In4Br3Cl (Cm)

In4Br3Cl was modelled from InBr (Cmcm) by replacing 25% of the Br by Cl in an ordered pattern.

Method
Structure relaxed by r2SCAN in our DFT code. Also run on that structure: the hybrid HSE06@PBE (GPAW) and revTPSS (VASP). Relaxed separately: PBE (our DFT code).

Computing times, on virtual CPUs of a shared Intel Xeon (Granite Rapids) server
Method | k-points | One run
r2SCAN (our DFT code) | 4×4×4 | 2.1 min on 1 CPU
r2SCAN (VASP) | 4×4×4 | not given
PBE (our DFT code) | 4×4×4 | 86 s on 1 CPU
revTPSS (VASP) | 4×4×4 | not given
HSE06@PBE (GPAW) | 2×2×2 | not given
One run is the wall time to compute the 8-atom cell from scratch, at fixed geometry with those k-points, plus any analysis of its bands, orbitals and charges, which differs between methods.

The formation energy's elemental references include the Br2 molecule. In r2SCAN, the conduction edge lies off the points of symmetry and was only roughly located, which at times puts the electron mass 10% or more off. In r2SCAN, the valence edge lies off the points of symmetry and was only roughly located, which at times puts the hole mass 10% or more off.

Structure
The crystal is monoclinic, Cm (No. 8), with a = 9.086 Å, b = 9.114 Å, c = 6.591 Å, β = 110.4°. Its sites are Cl 2a (0.971, 0, 0.314); Br 2a (0.443, 0, 0.308), 4b (0.300, 0.255, 0.694); In 2a (0.075, 0, 0.768), 2a (0.580, 0, 0.797), 4b (0.166, 0.239, 0.213).

Properties
Band gap (eV): r2SCAN gives 1.32, HSE06@PBE gives 1.53, PBE gives 1.33, revTPSS gives 1.07
Formation energy (eV/atom): r2SCAN gives −0.882, PBE gives −0.779
Volume per atom (Å³): r2SCAN gives 31.96, PBE gives 33.72
Bulk modulus (GPa): PBE gives 11
Harmonic-mean electron mass (m_e): r2SCAN gives 0.257, PBE gives 0.271, revTPSS gives 0.241
Harmonic-mean hole mass (m_e): r2SCAN gives 0.37, PBE gives 0.42, revTPSS gives 0.37
Shear modulus (GPa): PBE gives 6
Debye temperature from elasticity (K): PBE gives 113

In r2SCAN the gap is indirect; the valence edge is mainly In s and Br p; the conduction edge is mainly In p.

Stability
At 0 K, PBE finds no imaginary vibration at the zone centre. Its r2SCAN energy of mixing from InBr and InCl in the Cmcm structure is +3 meV/atom.